Crystal record: ZnRuGa (Pmmm)

ZnRuGa was modelled from MgRuGa (Pmmm) by replacing Mg by Zn.

Method
r2SCAN: meta-GGA DFT (our DFT code), gave the structure
HSE06: hybrid DFT (our DFT code), relaxed for itself

Computing times, on virtual CPUs of a shared AMD EPYC server
Method | k-points | One run
r2SCAN (our DFT code) | 12×9×8 | 38 s on 1 CPU
LAK (VASP) | 12×9×8 | not given
HSE06 (our DFT code) | 10×7×7 | 40 s on 2 CPUs
PBEsol+DMFT (w2dynamics) | 16×12×12 | not given
One run is the wall time to compute the 3-atom cell from scratch, at fixed geometry with those k-points, plus any analysis of its bands, orbitals and charges, which differs between methods. DMFT's k-points and times are for primitive cells, which can have fewer atoms, and one run covers its bands and all the iterations of its loop.

The plasma energy is the unscreened one, from the bands' slopes on the Fermi surface, which was sampled on a fine grid of its own, and not on the k-mesh. It is not the plasmon's energy, which is shifted by transitions between bands. Among metals that have been measured, Drude fits to optical data mostly come within 10% of such values for simple and noble metals. They are up to about 40% lower for transition metals and their compounds, and lower still for strongly correlated ones. The mean over directions is a root mean square. The resistivity is only the part that phonons cause in a perfect, ordered crystal, by the Boltzmann equation with harmonic phonons and no thermal expansion. In tests, half of 74 compounds measured 1.1 to 2 times r2SCAN's value, or 1.2 to 2.1 times PBEsol's, in part from their defects. A quarter measured more, carbides often several times as much, and a few about a third less than was computed. The mean over directions is the inverse of the mean conductivity, and is near a polycrystal's value. HSE06 tends to make a metal's bands too wide and its moments too large, so a GGA is often nearer to measurement.

Structure
data_ZnRuGa
_symmetry_space_group_name_H-M 'Pmmm'
_symmetry_Int_Tables_number 47
_cell_length_a 2.82
_cell_length_b 4.125
_cell_length_c 4.292
_cell_angle_alpha 90
_cell_angle_beta 90
_cell_angle_gamma 90
loop_
_atom_site_label
_atom_site_fract_x
_atom_site_fract_y
_atom_site_fract_z
Zn1 0 0 0
Ga1 0 0.5 0.5
Ru1 0.5 0 0.5

Properties
Method | Formation energy (eV/atom) | Volume per atom (Å³) | Resistivity from phonons at 300 K (mean over directions), in μΩ cm | Drude plasma energy (mean over directions), in eV
r2SCAN | −0.224 | 16.64 | 8.33 | 5.98
HSE06 | −0.275 | 16.73 | n/a | n/a

It has no band gap in r2SCAN, and the states at the Fermi level are mainly Ru d. It has none in HSE06 either. Dynamical mean-field theory (PBEsol+DMFT in w2dynamics; U = 4.7 eV and J = 0.62 eV on Ru d) describes the paramagnet at 600 K. Such results depend on U and J. The paramagnet is a Fermi liquid. It has a mass enhancement of 1.2 and no large unscreened d moment.

Stability
At 0 K, r2SCAN finds no imaginary vibration in a supercell of 108 atoms, though the machine-learned potential SevenNet-l3i5 finds it unstable, with imaginary vibration in a supercell of 48 atoms (down to 57i cm⁻¹).